Crystal record: TiCrW4Mo2N4 (C2)

TiCrW4Mo2N4 was modelled from TiW2MoN2 (Imm2; itself made from Mo2N by substitution) by replacing 50% of the Ti by Cr in an ordered pattern.

How was it computed?
Structure relaxed by PBE in the program VASP. Relaxed separately: the machine-learned potential MACE-MPA-0.

Computing times, on virtual CPUs of a shared server
Method | k-points | One run
PBE (VASP) | 7×7×5 | 2.8 min on 4 CPUs
r2SCAN (VASP) | 7×7×5 | 6 min on 4 CPUs
MACE-MPA-0 | n/a | under 1 s on 1 CPU
One run is the wall time to compute the 12-atom cell from scratch, at fixed geometry with those k-points, plus any analysis of its bands, orbitals and charges, which differs between methods.

The density of states is a broadened average over interpolated bands, and can be 20% or more from the value at the Fermi level itself. The properties listed below are for a state with no moment on Cr.

Where are the atoms?
{"space_group": "C2 (No. 5)", "abc_angstrom": [5.959, 8.061, 5.966], "angles": [90, 90.05, 90], "sites": [["N", "4c", 0.2444, 0.2407, 0.2439], ["N", "2a", 0, 0.5089, 0], ["N", "2b", 0, 0.0046, 0.5], ["Cr", "2a", 0, 0.2599, 0], ["Ti", "2b", 0, 0.7441, 0.5], ["Mo", "4c", 0.2484, 0.504, 0.246], ["W", "2a", 0, 0.7706, 0], ["W", "2b", 0, 0.2677, 0.5], ["W", "4c", 0.2492, 0.9774, 0.25]]}

What does the calculation predict?
Property | PBE | MACE-MPA-0
Formation energy (eV/atom) | −0.360 | −0.377
Volume per atom (Å³) | 11.94 | 11.91
Bulk modulus (GPa) | n/a | 269
Density of states within 0.4 eV of E_F (states/eV per atom) | 0.54 | n/a

It has no band gap in PBE, and the states at the Fermi level are mainly W d, Cr d and Mo d.

What is known of its stability?
At 0 K, MACE-MPA-0 finds no imaginary vibration in a supercell of 48 atoms. Its PBE energy of mixing from TiW2MoN2 and CrW2MoN2 in the Imm2 structure is +5 meV/atom.